Relaxed structures from a DFT study of Ge on Ga's site in GaN (P63mc)

They can include metastable forms and reference structures, such as a clean host or a free molecule. Learned potentials proposed many of the starting structures, and made any amorphous part.

A periodic cell (Ga35GeN36, charge +1), relaxed in r2SCAN:
72
Lattice="9.5516 0 0 4.7758 8.2719 0 0 0 10.3689" pbc="T T T"
Ge 9.558 1.841 -0.001
Ga 3.204 1.853 0.007
Ga 6.363 1.855 0.007
Ga 4.783 4.598 0.001
Ga 7.95 4.605 0.007
Ga 11.169 4.604 0.007
Ga 6.371 7.337 0.007
Ga 12.749 7.337 0.007
Ga 9.561 7.357 0.009
N 9.555 1.837 1.889
N 3.186 1.837 1.951
N 6.371 1.838 1.951
N 4.778 4.593 1.951
N 7.96 4.593 1.951
N 11.147 4.593 1.951
N 6.369 7.35 1.951
N 12.74 7.35 1.951
N 9.554 7.351 1.957
Ga 1.61 0.908 2.591
Ga 4.779 0.916 2.597
Ga 7.948 0.908 2.591
Ga 3.189 3.676 2.598
Ga 6.366 3.677 2.598
Ga 9.554 3.693 2.59
Ga 4.779 6.428 2.599
Ga 7.964 6.433 2.598
Ga 11.145 6.433 2.597
N 1.595 0.924 4.535
N 4.784 0.924 4.548
N 7.972 0.925 4.535
N 3.19 3.678 4.548
N 6.377 3.679 4.547
N 9.559 3.674 4.535
N 4.784 6.437 4.548
N 7.967 6.436 4.548
N 11.153 6.436 4.547
Ga 3.191 1.842 5.184
Ga 6.376 1.842 5.184
Ga 9.56 1.841 5.181
Ga 4.783 4.598 5.183
Ga 7.967 4.598 5.184
Ga 11.151 4.598 5.184
Ga 6.375 7.356 5.184
Ga 9.56 7.356 5.183
Ga 12.744 7.356 5.183
N 3.183 1.833 7.143
N 6.374 1.834 7.143
N 9.555 1.837 7.137
N 4.778 4.593 7.136
N 7.966 4.592 7.143
N 11.143 4.592 7.143
N 6.371 7.355 7.143
N 9.555 7.351 7.136
N 12.739 7.355 7.143
Ga 1.593 0.919 7.756
Ga 4.779 0.915 7.768
Ga 7.965 0.919 7.756
Ga 3.188 3.675 7.769
Ga 6.368 3.676 7.769
Ga 9.554 3.672 7.756
Ga 4.779 6.429 7.769
Ga 7.966 6.434 7.767
Ga 11.144 6.434 7.767
N 4.785 0.92 9.726
N 8.016 0.949 9.747
N 1.549 0.95 9.748
N 9.56 3.623 9.748
N 3.191 3.679 9.723
N 6.377 3.68 9.724
N 4.785 6.436 9.724
N 7.971 6.439 9.726
N 11.15 6.439 9.725

A periodic cell (Ga35GeN36, charge -1), relaxed in r2SCAN:
72
Lattice="9.5516 0 0 4.7758 8.2719 0 0 0 10.3689" pbc="T T T"
Ge 9.556 1.835 0.046
Ga 4.785 4.6 0.013
Ga 9.558 7.354 0.008
N 3.176 1.829 1.938
N 6.381 1.83 1.936
N 7.975 4.588 1.945
N 11.136 4.589 1.94
N 6.372 7.364 1.945
N 12.738 7.364 1.937
N 4.779 4.593 1.962
N 9.555 7.351 1.956
Ga 4.779 0.923 2.583
Ga 3.176 3.668 2.587
Ga 6.382 3.668 2.587
Ga 4.779 6.445 2.586
Ga 7.959 6.429 2.585
Ga 11.152 6.43 2.584
Ga 1.625 0.901 2.683
Ga 7.937 0.903 2.673
Ga 9.556 3.707 2.684
N 9.557 1.835 2.825
N 4.783 0.921 4.531
N 3.192 3.68 4.541
N 6.377 3.678 4.542
N 4.783 6.438 4.541
N 7.965 6.435 4.534
N 11.152 6.438 4.533
N 1.708 0.864 4.643
N 7.866 0.865 4.636
N 9.563 3.804 4.645
Ga 9.563 1.844 4.946
Ga 3.223 1.844 5.209
Ga 6.347 1.841 5.205
Ga 4.785 4.599 5.178
Ga 7.952 4.622 5.209
Ga 11.17 4.625 5.21
Ga 6.387 7.332 5.207
Ga 12.73 7.333 5.205
Ga 9.558 7.356 5.171
N 9.551 1.834 7.023
N 6.347 1.851 7.148
N 4.779 4.593 7.137
N 6.367 7.324 7.148
N 9.552 7.35 7.135
N 12.74 7.323 7.146
N 3.206 1.853 7.151
N 7.94 4.604 7.151
N 11.168 4.604 7.152
Ga 1.576 0.927 7.688
Ga 7.976 0.925 7.686
Ga 9.554 3.651 7.69
Ga 4.777 0.915 7.788
Ga 3.192 3.679 7.788
Ga 6.364 3.677 7.787
Ga 4.778 6.425 7.788
Ga 7.962 6.432 7.791
Ga 11.144 6.434 7.788
N 1.617 0.915 9.631
N 7.947 0.912 9.626
N 9.562 3.693 9.633
N 4.782 0.915 9.736
N 3.197 3.683 9.739
N 6.373 3.682 9.739
N 4.784 6.433 9.739
N 7.969 6.438 9.74
N 11.146 6.439 9.737
Ga 3.178 1.836 10.35
Ga 6.389 1.834 10.347
Ga 12.745 7.372 10.349
Ga 7.983 4.587 10.355
Ga 11.139 4.589 10.352
Ga 6.372 7.374 10.355

A periodic cell (Ga69GeN70, charge +1), relaxed in r2SCAN:
140
Lattice="9.5516 5.5146 -5.1844 3.1839 11.0292 5.1844 11.1435 -2.7573 5.1844" pbc="T T T"
N 9.551 7.353 -3.294
N 7.96 4.596 -3.233
N 11.142 4.597 -3.235
Ga 6.362 3.673 -2.591
Ga 9.551 3.672 -2.589
Ga 7.942 6.424 -2.593
Ga 11.162 6.425 -2.594
N 7.964 6.435 -0.653
N 11.139 6.436 -0.654
N 9.552 9.184 -0.655
N 1.546 0.946 -0.624
N 6.367 3.676 -0.641
N 9.553 3.675 -0.641
N 12.74 3.676 -0.641
N 15.932 3.676 -0.638
N 14.328 6.433 -0.639
N 12.738 9.192 -0.638
N 11.144 11.948 -0.64
Ga 6.365 1.839 -0.002
Ga 9.549 1.836 -0.005
Ga 12.736 1.838 -0.005
Ga 3.2 1.852 0.007
Ga 4.781 4.598 0.002
Ga 7.96 4.593 -0.004
Ga 11.145 4.595 -0.006
Ga 14.329 4.597 0.001
Ga 17.498 4.609 0.008
Ga 6.366 7.354 -0.004
Ga 9.552 7.352 0
Ga 12.735 7.354 -0.001
Ga 15.915 7.356 0.001
Ga 7.961 10.111 -0.006
Ga 11.144 10.109 -0.001
Ga 14.331 10.112 0.002
Ga 12.736 12.862 0.001
N 7.96 4.596 1.948
N 11.143 4.597 1.946
N 6.368 7.354 1.948
N 9.551 7.353 1.947
N 7.961 10.11 1.946
N 4.778 -0.918 1.954
N 3.183 1.84 1.951
N 6.367 1.838 1.951
N 9.554 1.836 1.956
N 12.732 1.835 1.956
N 15.917 1.837 1.954
N 1.593 4.595 1.951
N 4.775 4.595 1.953
N 14.326 4.593 1.953
N 17.512 4.596 1.951
N 12.733 7.351 1.95
N 15.919 7.351 1.953
N 19.103 7.352 1.95
N 11.14 10.109 1.95
N 14.327 10.11 1.955
N 17.513 10.11 1.951
N 9.548 12.868 1.953
N 12.733 12.869 1.953
N 15.919 12.869 1.951
Ga 4.78 0.918 2.595
Ga 7.957 0.921 2.588
Ga 11.142 0.917 2.566
Ga 14.326 0.919 2.589
Ga 3.188 3.68 2.6
Ga 6.368 3.677 2.591
Ga 9.552 3.68 2.585
Ga 12.732 3.678 2.587
Ga 15.913 3.674 2.593
Ga 4.777 6.435 2.591
Ga 7.96 6.434 2.587
Ga 11.142 6.434 2.591
Ga 14.324 6.434 2.59
Ga 17.507 6.436 2.596
Ga 20.696 6.455 2.59
Ga 6.371 9.191 2.585
Ga 9.551 9.19 2.591
Ga 12.733 9.19 2.589
Ga 15.919 9.191 2.59
Ga 19.103 9.198 2.592
Ga 7.958 11.945 2.587
Ga 11.141 11.947 2.591
Ga 14.327 11.949 2.59
Ga 17.512 11.949 2.589
Ga 15.925 14.703 2.592
N 7.962 0.918 4.543
N 14.327 0.918 4.543
N 6.371 3.675 4.544
N 9.56 3.667 4.541
N 12.729 3.666 4.543
N 15.919 3.675 4.543
N 4.777 6.436 4.544
N 7.962 6.434 4.541
N 11.144 6.431 4.545
N 14.325 6.43 4.545
N 17.511 6.435 4.544
N 3.184 9.192 4.543
N 6.365 9.201 4.541
N 9.551 9.191 4.545
N 12.734 9.189 4.545
N 15.92 9.19 4.545
N 19.106 9.194 4.544
N 7.947 11.947 4.543
N 11.139 11.947 4.545
N 14.327 11.948 4.545
N 17.514 11.949 4.545
N 20.701 11.958 4.546
N 9.599 -1.812 4.56
N 11.145 0.864 4.561
Ge 11.144 -0.919 5.18
Ga 9.533 1.846 5.19
Ga 12.756 1.845 5.192
Ga 7.961 4.597 5.182
Ga 11.145 4.598 5.187
Ga 14.327 4.593 5.183
Ga 6.37 7.353 5.183
Ga 9.552 7.353 5.184
Ga 12.734 7.352 5.182
Ga 15.916 7.352 5.18
Ga 4.773 10.089 5.19
Ga 7.963 10.109 5.187
Ga 11.142 10.11 5.182
Ga 14.325 10.109 5.17
Ga 17.512 10.111 5.179
Ga 20.697 10.111 5.186
Ga 22.292 12.849 5.192
Ga 19.101 12.867 5.187
N 11.145 4.597 7.139
N 14.326 4.596 7.136
N 9.552 7.354 7.137
N 12.735 7.356 7.143
N 15.918 7.356 7.141
N 11.146 10.109 7.143
N 14.326 10.11 7.133
N 17.507 10.108 7.141
Ga 12.736 3.682 7.78
Ga 11.141 6.435 7.776
Ga 14.327 6.431 7.772
Ga 9.551 9.189 7.776
Ga 12.736 9.192 7.751
Ga 15.916 9.192 7.751

A periodic cell (Ga35GeN36, charge +1), relaxed in HSE06:
72
Lattice="9.5516 0 0 4.7758 8.2719 0 0 0 10.3689" pbc="T T T"
Ga 3.205 1.855 0.008
Ga 6.362 1.856 0.007
Ga 4.783 4.598 0.002
Ga 7.947 4.603 0.007
Ga 11.17 4.603 0.008
Ga 6.37 7.336 0.007
Ga 12.749 7.337 0.007
Ga 9.56 7.356 0.007
N 9.555 1.837 1.88
N 3.187 1.838 1.951
N 6.371 1.838 1.95
N 4.779 4.593 1.953
N 7.961 4.593 1.95
N 11.147 4.593 1.951
N 6.369 7.35 1.95
N 9.555 7.351 1.955
N 12.74 7.351 1.951
Ga 1.613 0.907 2.59
Ga 4.779 0.916 2.598
Ga 7.945 0.908 2.591
Ga 3.19 3.677 2.6
Ga 6.368 3.677 2.6
Ga 9.554 3.696 2.59
Ga 4.779 6.428 2.599
Ga 7.965 6.434 2.598
Ga 11.145 6.434 2.598
N 1.595 0.924 4.534
N 4.784 0.923 4.548
N 7.972 0.924 4.534
N 3.191 3.678 4.55
N 6.376 3.679 4.549
N 9.559 3.674 4.534
N 4.784 6.437 4.549
N 7.967 6.436 4.548
N 11.152 6.436 4.548
Ga 3.191 1.841 5.181
Ga 6.375 1.842 5.181
Ga 9.559 1.841 5.174
Ga 4.783 4.598 5.184
Ga 7.966 4.598 5.181
Ga 11.152 4.598 5.182
Ga 6.375 7.354 5.181
Ga 9.559 7.356 5.183
Ga 12.744 7.355 5.182
N 3.183 1.834 7.143
N 6.375 1.835 7.143
N 9.555 1.837 7.131
N 4.779 4.594 7.138
N 7.967 4.592 7.142
N 11.142 4.592 7.143
N 6.371 7.355 7.142
N 9.555 7.351 7.137
N 12.739 7.356 7.143
Ga 1.591 0.919 7.752
Ga 4.779 0.915 7.769
Ga 7.967 0.92 7.753
Ga 3.189 3.676 7.771
Ga 6.369 3.677 7.771
Ga 9.554 3.671 7.753
Ga 4.779 6.43 7.771
Ga 7.965 6.434 7.768
Ga 11.144 6.434 7.769
N 4.784 0.92 9.729
N 1.546 0.953 9.749
N 9.559 3.615 9.75
N 3.191 3.679 9.727
N 6.376 3.679 9.727
N 4.784 6.436 9.727
N 7.969 6.437 9.729
N 11.151 6.437 9.729
N 8.022 0.953 9.75
Ge 9.56 1.84 10.365

A periodic cell (Ga35GeN36, net moment 1 μB), relaxed in HSE06:
72
Lattice="9.5516 0 0 4.7758 8.2719 0 0 0 10.3689" pbc="T T T"
Ge 9.558 1.841 -0.001
Ga 3.204 1.853 0.007
Ga 6.363 1.855 0.007
Ga 4.783 4.598 0.001
Ga 7.95 4.605 0.007
Ga 11.169 4.604 0.007
Ga 6.371 7.337 0.007
Ga 12.749 7.337 0.007
Ga 9.561 7.357 0.009
N 9.555 1.837 1.889
N 3.186 1.837 1.951
N 6.371 1.838 1.951
N 4.778 4.593 1.951
N 7.96 4.593 1.951
N 11.147 4.593 1.951
N 6.369 7.35 1.951
N 12.74 7.35 1.951
N 9.554 7.351 1.957
Ga 1.61 0.908 2.591
Ga 4.779 0.916 2.597
Ga 7.948 0.908 2.591
Ga 3.189 3.676 2.598
Ga 6.366 3.677 2.598
Ga 9.554 3.693 2.59
Ga 4.779 6.428 2.599
Ga 7.964 6.433 2.598
Ga 11.145 6.433 2.597
N 1.595 0.924 4.535
N 4.784 0.924 4.548
N 7.972 0.925 4.535
N 3.19 3.678 4.548
N 6.377 3.679 4.547
N 9.559 3.674 4.535
N 4.784 6.437 4.548
N 7.967 6.436 4.548
N 11.153 6.436 4.547
Ga 3.191 1.842 5.184
Ga 6.376 1.842 5.184
Ga 9.56 1.841 5.181
Ga 4.783 4.598 5.183
Ga 7.967 4.598 5.184
Ga 11.151 4.598 5.184
Ga 6.375 7.356 5.184
Ga 9.56 7.356 5.183
Ga 12.744 7.356 5.183
N 3.183 1.833 7.143
N 6.374 1.834 7.143
N 9.555 1.837 7.137
N 4.778 4.593 7.136
N 7.966 4.592 7.143
N 11.143 4.592 7.143
N 6.371 7.355 7.143
N 9.555 7.351 7.136
N 12.739 7.355 7.143
Ga 1.593 0.919 7.756
Ga 4.779 0.915 7.768
Ga 7.965 0.919 7.756
Ga 3.188 3.675 7.769
Ga 6.368 3.676 7.769
Ga 9.554 3.672 7.756
Ga 4.779 6.429 7.769
Ga 7.966 6.434 7.767
Ga 11.144 6.434 7.767
N 4.785 0.92 9.726
N 8.016 0.949 9.747
N 1.549 0.95 9.748
N 9.56 3.623 9.748
N 3.191 3.679 9.723
N 6.377 3.68 9.724
N 4.785 6.436 9.724
N 7.971 6.439 9.726
N 11.15 6.439 9.725

A periodic cell (Ga35GeN36, charge -1), relaxed in HSE06:
72
Lattice="9.5516 0 0 4.7758 8.2719 0 0 0 10.3689" pbc="T T T"
Ga 4.785 4.599 0.012
Ga 9.559 7.354 0.007
Ge 9.56 1.834 0.058
N 3.177 1.831 1.939
N 6.38 1.831 1.939
N 7.974 4.591 1.946
N 11.137 4.59 1.941
N 6.373 7.365 1.946
N 12.738 7.364 1.94
N 4.78 4.596 1.961
N 9.555 7.351 1.957
Ga 4.779 0.923 2.584
Ga 3.177 3.67 2.585
Ga 6.382 3.669 2.586
Ga 4.779 6.447 2.586
Ga 7.959 6.431 2.587
Ga 11.151 6.431 2.585
Ga 1.618 0.907 2.677
Ga 7.941 0.906 2.674
Ga 9.556 3.704 2.678
N 9.554 1.838 2.839
N 4.782 0.921 4.534
N 3.193 3.68 4.54
N 6.376 3.678 4.542
N 4.782 6.437 4.541
N 7.965 6.435 4.536
N 11.151 6.436 4.536
N 1.709 0.862 4.64
N 7.858 0.86 4.638
N 9.562 3.805 4.641
Ga 9.559 1.841 4.939
Ga 3.221 1.844 5.207
Ga 6.345 1.841 5.207
Ga 4.784 4.599 5.176
Ga 7.952 4.62 5.208
Ga 11.168 4.622 5.209
Ga 6.387 7.331 5.206
Ga 12.729 7.33 5.206
Ga 9.557 7.355 5.172
N 9.553 1.835 7.023
N 3.209 1.853 7.149
N 6.346 1.851 7.149
N 4.779 4.594 7.137
N 7.94 4.605 7.15
N 6.369 7.324 7.147
N 12.739 7.322 7.148
N 9.554 7.351 7.137
N 11.17 4.605 7.151
Ga 1.578 0.927 7.679
Ga 7.977 0.926 7.68
Ga 9.555 3.652 7.683
Ga 4.778 0.916 7.791
Ga 3.194 3.679 7.786
Ga 6.366 3.678 7.785
Ga 4.779 6.427 7.785
Ga 7.963 6.432 7.792
Ga 11.145 6.433 7.791
N 1.605 0.921 9.62
N 7.962 0.919 9.62
N 9.561 3.677 9.626
N 4.783 0.92 9.742
N 3.195 3.681 9.74
N 6.374 3.68 9.739
N 4.784 6.435 9.739
N 7.967 6.435 9.745
N 11.15 6.436 9.742
Ga 3.169 1.832 10.351
Ga 6.398 1.831 10.35
Ga 7.987 4.58 10.356
Ga 11.133 4.582 10.352
Ga 6.371 7.381 10.355
Ga 12.746 7.38 10.351

A periodic cell (Ga35GeN36, charge +1), relaxed in DD-RSH-CAM:
72
Lattice="9.5516 0 0 4.7758 8.2719 0 0 0 10.3689" pbc="T T T"
Ga 3.204 1.856 0.007
Ga 6.362 1.856 0.007
Ga 4.783 4.598 0.001
Ga 7.948 4.602 0.007
Ga 11.17 4.602 0.007
Ga 6.369 7.336 0.006
Ga 12.75 7.337 0.007
Ga 9.56 7.356 0.006
N 9.555 1.837 1.877
N 3.187 1.838 1.951
N 6.371 1.838 1.951
N 4.779 4.593 1.954
N 7.961 4.593 1.951
N 11.147 4.593 1.951
N 6.369 7.35 1.95
N 9.555 7.351 1.956
N 12.74 7.351 1.951
Ga 1.612 0.907 2.588
Ga 4.779 0.916 2.598
Ga 7.945 0.908 2.589
Ga 3.19 3.677 2.6
Ga 6.368 3.677 2.599
Ga 9.554 3.695 2.589
Ga 4.779 6.428 2.599
Ga 7.965 6.434 2.597
Ga 11.145 6.434 2.598
N 1.595 0.924 4.534
N 4.784 0.923 4.549
N 7.972 0.924 4.534
N 9.559 3.674 4.534
N 4.784 6.437 4.549
N 7.968 6.436 4.548
N 11.152 6.436 4.549
N 3.191 3.679 4.55
N 6.376 3.679 4.55
Ga 3.191 1.841 5.181
Ga 6.375 1.842 5.181
Ga 9.559 1.841 5.173
Ga 4.783 4.598 5.184
Ga 7.966 4.598 5.181
Ga 11.152 4.598 5.181
Ga 6.375 7.354 5.18
Ga 9.559 7.356 5.183
Ga 12.744 7.355 5.181
N 3.183 1.834 7.144
N 6.375 1.834 7.144
N 9.555 1.837 7.131
N 4.779 4.593 7.139
N 7.967 4.592 7.143
N 11.142 4.592 7.144
N 6.37 7.355 7.143
N 9.555 7.351 7.138
N 12.738 7.356 7.144
Ga 1.591 0.92 7.752
Ga 4.779 0.915 7.769
Ga 7.968 0.92 7.753
Ga 3.188 3.676 7.771
Ga 6.369 3.677 7.771
Ga 9.554 3.67 7.753
Ga 4.779 6.43 7.771
Ga 7.965 6.434 7.768
Ga 11.145 6.434 7.769
N 4.784 0.921 9.729
N 3.191 3.679 9.728
N 6.376 3.679 9.728
N 4.784 6.436 9.728
N 7.969 6.437 9.729
N 11.151 6.437 9.73
N 1.544 0.955 9.751
N 8.025 0.955 9.752
N 9.559 3.612 9.751
Ge 9.56 1.84 10.365

A periodic cell (Ga35GeN36, net moment 1 μB), relaxed in DD-RSH-CAM:
72
Lattice="9.5516 0 0 4.7758 8.2719 0 0 0 10.3689" pbc="T T T"
Ga 3.202 1.853 0.007
Ga 6.363 1.852 0.006
Ga 4.782 4.597 0.002
Ga 7.95 4.601 0.006
Ga 11.166 4.601 0.007
Ga 6.369 7.338 0.006
Ga 12.747 7.339 0.006
Ga 9.559 7.355 0.006
N 9.557 1.838 1.881
N 3.188 1.839 1.952
N 6.372 1.839 1.952
N 4.78 4.594 1.955
N 7.963 4.594 1.951
N 11.149 4.594 1.952
N 6.371 7.351 1.952
N 9.556 7.352 1.956
N 12.741 7.351 1.952
Ga 1.612 0.909 2.588
Ga 4.78 0.916 2.596
Ga 7.948 0.909 2.588
Ga 3.19 3.677 2.6
Ga 6.37 3.677 2.6
Ga 9.556 3.693 2.588
Ga 4.78 6.43 2.599
Ga 7.966 6.434 2.596
Ga 11.146 6.434 2.596
N 1.596 0.922 4.534
N 4.783 0.922 4.547
N 7.969 0.923 4.534
N 9.558 3.676 4.535
N 4.783 6.435 4.549
N 7.966 6.435 4.547
N 11.151 6.435 4.548
N 3.192 3.678 4.55
N 6.374 3.679 4.55
Ga 3.191 1.841 5.181
Ga 6.374 1.841 5.181
Ga 9.559 1.84 5.17
Ga 4.783 4.597 5.187
Ga 7.965 4.597 5.181
Ga 11.152 4.597 5.181
Ga 6.374 7.354 5.181
Ga 9.559 7.355 5.182
Ga 12.743 7.354 5.18
N 3.184 1.836 7.143
N 6.374 1.836 7.142
N 9.555 1.838 7.127
N 4.78 4.595 7.141
N 7.966 4.594 7.142
N 11.144 4.594 7.142
N 6.371 7.356 7.142
N 9.556 7.352 7.136
N 12.74 7.356 7.141
Ga 1.591 0.921 7.753
Ga 4.78 0.915 7.771
Ga 7.967 0.92 7.753
Ga 3.189 3.677 7.773
Ga 6.371 3.677 7.773
Ga 9.556 3.672 7.753
Ga 4.779 6.432 7.773
Ga 7.966 6.436 7.771
Ga 11.145 6.436 7.771
N 4.781 0.919 9.73
N 1.543 0.953 9.748
N 8.02 0.952 9.748
N 9.558 3.614 9.748
N 3.19 3.679 9.73
N 6.375 3.678 9.73
N 4.782 6.435 9.73
N 7.967 6.436 9.73
N 11.149 6.436 9.73
Ge 9.557 1.839 10.364

A periodic cell (Ga35GeN36, charge -1), relaxed in DD-RSH-CAM:
72
Lattice="9.5516 0 0 4.7758 8.2719 0 0 0 10.3689" pbc="T T T"
Ge 9.561 1.833 0.039
Ga 4.784 4.599 0.012
Ga 9.559 7.354 0.007
N 3.176 1.83 1.941
N 6.381 1.83 1.94
N 7.975 4.591 1.948
N 11.136 4.59 1.943
N 6.373 7.366 1.947
N 12.738 7.365 1.942
N 4.78 4.596 1.962
N 9.555 7.351 1.958
Ga 4.779 0.923 2.584
Ga 3.177 3.67 2.584
Ga 6.383 3.67 2.586
Ga 4.779 6.447 2.586
Ga 7.959 6.431 2.586
Ga 11.151 6.431 2.585
Ga 1.616 0.908 2.679
Ga 7.943 0.908 2.676
Ga 9.556 3.702 2.681
N 9.554 1.839 2.846
N 4.782 0.921 4.536
N 3.193 3.68 4.541
N 6.376 3.678 4.543
N 4.783 6.438 4.542
N 7.965 6.435 4.537
N 11.151 6.436 4.537
N 1.709 0.862 4.643
N 7.858 0.86 4.641
N 9.562 3.805 4.644
Ga 9.558 1.841 4.933
Ga 3.22 1.843 5.207
Ga 6.345 1.841 5.206
Ga 4.784 4.599 5.176
Ga 7.952 4.621 5.207
Ga 11.167 4.622 5.209
Ga 6.388 7.331 5.206
Ga 12.728 7.33 5.206
Ga 9.557 7.354 5.172
N 9.553 1.835 7.02
N 3.21 1.853 7.15
N 6.346 1.851 7.149
N 4.779 4.594 7.138
N 6.369 7.323 7.147
N 12.739 7.322 7.148
N 9.554 7.351 7.139
N 7.94 4.605 7.15
N 11.17 4.605 7.152
Ga 1.579 0.927 7.674
Ga 7.977 0.926 7.675
Ga 9.555 3.653 7.679
Ga 4.778 0.917 7.791
Ga 3.194 3.679 7.785
Ga 6.366 3.678 7.784
Ga 4.779 6.427 7.784
Ga 7.963 6.432 7.792
Ga 11.145 6.432 7.791
N 1.6 0.924 9.618
N 7.968 0.923 9.619
N 9.561 3.67 9.626
N 4.783 0.92 9.744
N 3.195 3.681 9.74
N 6.374 3.68 9.739
N 4.784 6.435 9.739
N 7.966 6.435 9.746
N 11.151 6.435 9.744
Ga 3.167 1.833 10.351
Ga 6.399 1.831 10.35
Ga 7.987 4.579 10.356
Ga 11.132 4.58 10.353
Ga 6.37 7.382 10.355
Ga 12.747 7.381 10.352
